Relaxed structures: Ba2ZrPbO6

In Ba2ZrPbO6, every Pb atom was replaced by Ge or Sn. Each began in the structure of Ba2ZrPbO6, and the atoms and the lattice relaxed within its symmetry.

Ba2ZrSnO6 (Fm-3m), relaxed in PBEsol (VASP):
{"group": "Fm-3m", "cell": {"a": 8.301}, "sites": [["Ba", "8c", 0.25, 0.25, 0.25], ["O", "24e", 0, 0, 0.2507], ["Sn", "4b", 0, 0, 0.5], ["Zr", "4a", 0, 0, 0]]}

Ba2ZrGeO6 (I4/mmm), held on the lattice of Ba2ZrPbO6, relaxed in PBEsol (VASP):
{"group": "I4/mmm", "cell": {"a": 5.943, "c": 8.5}, "sites": [["Ba", "4d", 0, 0.5, 0.25], ["Ge", "2b", 0, 0, 0.5], ["O", "4e", 0, 0, 0.2565], ["O", "8h", 0.2408, 0.2408, 0.5], ["Zr", "2a", 0, 0, 0]]}
